Orthorhombic Fe4PtNi3 from first principles

The starting structure is that of NiFe (P4/mmm), with 1/4 of the Ni replaced by Pt in one ordered arrangement.

The DFT code relaxed the cell in PBE, with the DFT code's soft PAW datasets, plane waves to 420 eV, Gaussian smearing of 0.1 eV. A copy was also relaxed with the machine-learned potential MACE-MPA-0.

Computing times, on virtual CPUs of a shared Intel Xeon (Granite Rapids) server
Method | k-points | One run
PBE | 10×10×8 | 2.1 min on 8 CPUs
MACE-MPA-0 | n/a | under 1 s on 1 CPU
One run is the wall time to compute the 8-atom cell from scratch, at fixed geometry with those k-points, plus any analysis of its bands, orbitals and charges, which differs between methods.

The density of states is a broadened average over interpolated bands, and can be 20% or more from the value at the Fermi level itself. Bulk Fe4PtNi3 was computed with parallel spins. At its relaxed geometry under PBE, the lower of two antiparallel starts ends about 50 meV per magnetic atom higher, and no other order was tried. The k-mesh alone can make changes of about 3% in the density of states, so its trend here is hardly resolved.

The crystal is orthorhombic (Cmmm). Its primitive cell in fractional coordinates:
a, b, c = 4.465, 4.465, 5.14 Å; α, β, γ = 90°, 90°, 109.83°
Fe 0 0.5 0.7584
Fe 0 0.5 0.2416
Fe 0.5 0 0.7584
Fe 0.5 0 0.2416
Ni 0.5 0.5 0
Ni 0 0 0
Ni 0 0 0.5
Pt 0.5 0.5 0.5

Property | PBE | MACE-MPA-0
Formation energy (eV/atom) | −0.108 | −0.094
Spin moment per atom (μB) | 1.63 | n/a
Volume per atom (Å³) | 12.05 | 12.12
Bulk modulus (GPa) | n/a | 182
Density of states at E_F (states/eV per atom) | 0.63 | n/a

It has no band gap in PBE, and the states at the Fermi level are mainly Fe d and Ni d.

At 0 K, MACE-MPA-0 finds no imaginary vibration in a supercell of 64 atoms.